BiNbSe4 (P-4m2)

BiNbSe4 was built from YNbSe4 (P-4m2; itself made from ZrO2 by substitution) by replacing Y by Bi.

How was it computed?
Structure relaxed by PBEsol in the program VASP.

Computing times, on virtual CPUs of a shared server
Method | k-points | One run
PBEsol (VASP) | 9×9×6 | 2.8 min on 1 CPU
revTPSS (VASP) | 9×9×6 | 6.5 min on 1 CPU
One run is the wall time to compute the 6-atom cell from scratch, at fixed geometry with those k-points, plus any analysis of its bands, orbitals and charges, which differs between methods.

A machine-learned potential finds that this structure, once disturbed, distorts and gains at least 147 meV per atom. The density of states is a broadened average over interpolated bands, and can be 20% or more from the value at the Fermi level itself. The orbitals' densities at the program's own Fermi level add up to more than the PBEsol density of states. Two such values in three are over 10% too low, and some by half.

Where are the atoms?
data_BiNbSe4
_symmetry_space_group_name_H-M 'P-4m2'
_symmetry_Int_Tables_number 115
_cell_length_a 4.579
_cell_length_b 4.579
_cell_length_c 7.056
_cell_angle_alpha 90
_cell_angle_beta 90
_cell_angle_gamma 90
loop_
_atom_site_label
_atom_site_fract_x
_atom_site_fract_y
_atom_site_fract_z
Se1 0 0.5 0.2578
Se2 0.5 0 0.1667
Bi1 0.5 0.5 0.5
Nb1 0 0 0

What does the calculation predict?
Formation energy (eV/atom): PBEsol gives −0.322
Volume per atom (Å³): PBEsol gives 24.66
Density of states at E_F (states/eV per atom): PBEsol gives 0.34

It has no band gap in PBEsol, and the states at the Fermi level are mainly Nb d and Se p.

What is known of its stability?
The machine-learned potential MACE-MPA-0 relaxes the crystal into a higher symmetry, or very nearly so.